Al3P2As (Pmm2)

Al3P2As was built from Al3P2As (Pmn21; itself made from AlP by substitution) by rearranging the P and As atoms into a pattern of space group Pmm2.

Method
We optimised the atoms and lattice with plane-wave PBE in VASP, keeping the symmetry. We then ran the hybrid HSE06@PBE (GPAW) on the result. For comparison we relaxed it with the machine-learned potential PET-OMat-S+D3(BJ).

The HSE06@PBE k-mesh misses a band edge, which was reached by a step of 0.67 eV along the PBE bands. The formation energy's elemental references include orthorhombic P.

Structure
The crystal is orthorhombic (Pmm2). Its primitive cell in extended XYZ format, in Å:
12
Lattice="3.9455 -0.0022 0 0.0067 11.8438 0 0 0 5.5745" pbc="T T T"
Al 0.006 10.786 0.025
Al 1.973 0.931 2.914
Al 0.002 2.958 0.029
Al 1.975 4.863 2.821
Al 0.004 6.77 0.029
Al 1.978 8.795 2.914
P 1.974 2.928 4.239
P 0.003 4.864 1.455
P 1.977 6.797 4.239
P 1.979 10.785 4.247
As 0.005 8.782 1.454
As 0.001 0.946 1.454

Properties
Property | PBE | HSE06@PBE | PET-OMat-S+D3(BJ)
Band gap (eV) | 1.30 | 1.99 | n/a
Formation energy (eV/atom) | −0.577 | n/a | −0.518
Volume per atom (Å³) | 21.71 | n/a | 21.05
Mean static permittivity | 10.8 | n/a | n/a
Bulk modulus (GPa) | 77 | n/a | 83

In PBE the gap is indirect; the valence edge is mainly As p and P p.

Stability
At 0 K, PBE finds no imaginary vibration at the zone centre.

Computing times, on virtual CPUs of a shared server
Method | k-points | One run
PBE (VASP) | 7×2×5 | not given
r2SCAN (GPAW) | 7×2×5 | 2 min on 2 CPUs
HSE06@PBE (GPAW) | 4×1×3 | 42 s on 2 CPUs
PET-OMat-S+D3(BJ) | n/a | under 1 s on 1 CPU
One run is the wall time to compute the 12-atom cell from scratch, at fixed geometry with those k-points, plus any analysis of its bands, orbitals and charges, which differs between methods.